Computed properties of W3SiC (Cmcm)

W3SiC was modelled from Ta3SiC (Cmcm) by replacing Ta by W.

How was it computed?
Our DFT code relaxed the cell in PBEsol, with our DFT code's soft PAW datasets, plane waves to 420 eV, Gaussian smearing of 0.1 eV. That geometry also served for the hybrid HSE06 (our DFT code).

Computing times, on virtual CPUs of a shared AMD EPYC server
Method | k-points | One run
PBEsol (our DFT code) | 11×11×4 | 54 s on 1 CPU
r2SCAN (GPAW) | 11×11×4 | not given
r2SCAN-L (VASP) | 11×11×4 | not given
HSE06 (our DFT code) | 10×10×4 | 48 s on 8 CPUs
One run is the wall time to compute the 10-atom cell from scratch, at fixed geometry with those k-points, plus any analysis of its bands, orbitals and charges, which differs between methods.

A machine-learned potential finds that this structure, once disturbed, distorts and gains at least 11 meV per atom. The formation energy's elemental references include diamond-cubic C. HSE06 tends to make a metal's bands too wide and its moments too large, so a GGA is often nearer to measurement. The density of states is a broadened average over interpolated bands, and can be 20% or more from the value at the Fermi level itself.

Where are the atoms?
The crystal is orthorhombic (Cmcm). Its primitive cell in JSON:
{"lattice_angstrom": [[1.5161, -5.3818, 0.0], [1.5161, 5.3818, 0.0], [0.0, 0.0, 7.9729]], "species": ["C", "C", "Si", "Si", "W", "W", "W", "W", "W", "W"], "fractional": [[0.0, 0.0, 0.0], [0.0, 0.0, 0.5], [0.2621, 0.7379, 0.25], [0.7379, 0.2621, 0.75], [0.955, 0.045, 0.25], [0.045, 0.955, 0.75], [0.632, 0.368, 0.0514], [0.368, 0.632, 0.9486], [0.368, 0.632, 0.5514], [0.632, 0.368, 0.4486]]}

What does the calculation predict?
Property | Method and value
Formation energy (eV/atom) | PBEsol gives −0.056
Volume per atom (Å³) | PBEsol gives 13.01
Bulk modulus (GPa) | PBEsol gives 285
Density of states at E_F (states/eV per atom) | PBEsol gives 0.67, HSE06 gives 0.51

It has no band gap in PBEsol, and the states at the Fermi level are mainly W d. It has none in HSE06 either.

What is known of its stability?
At 0 K, PBEsol finds no imaginary vibration at the zone centre, though the machine-learned potential PET-OMAD-S finds it unstable, with imaginary vibration in a supercell of 80 atoms (down to 57i cm⁻¹).